Relaxed structures: Cu2O

In Cu2O, a fraction x of the Cu atoms was replaced by Ag. Every composition used one cell of 6 atoms with 4 of these sites, and the atoms and the lattice relaxed.

Cu3AgO2 (R-3m), relaxed in PBE (VASP) (doubtful):
{"group": "R-3m", "cell": {"a": 5.769, "c": 9.207}, "sites": [["Ag", "3a", 0, 0, 0], ["Cu", "9e", 0, 0.5, 0], ["O", "6c", 0, 0, 0.2462]]}

CuAgO (Cmme), relaxed in PBE (VASP):
{"group": "Cmme", "cell": {"a": 6.065, "b": 7.428, "c": 4.219}, "sites": [["Ag", "4c", 0, 0, 0], ["Cu", "4f", 0.25, 0.25, 0.5], ["O", "4g", 0, 0.25, 0.745]]}
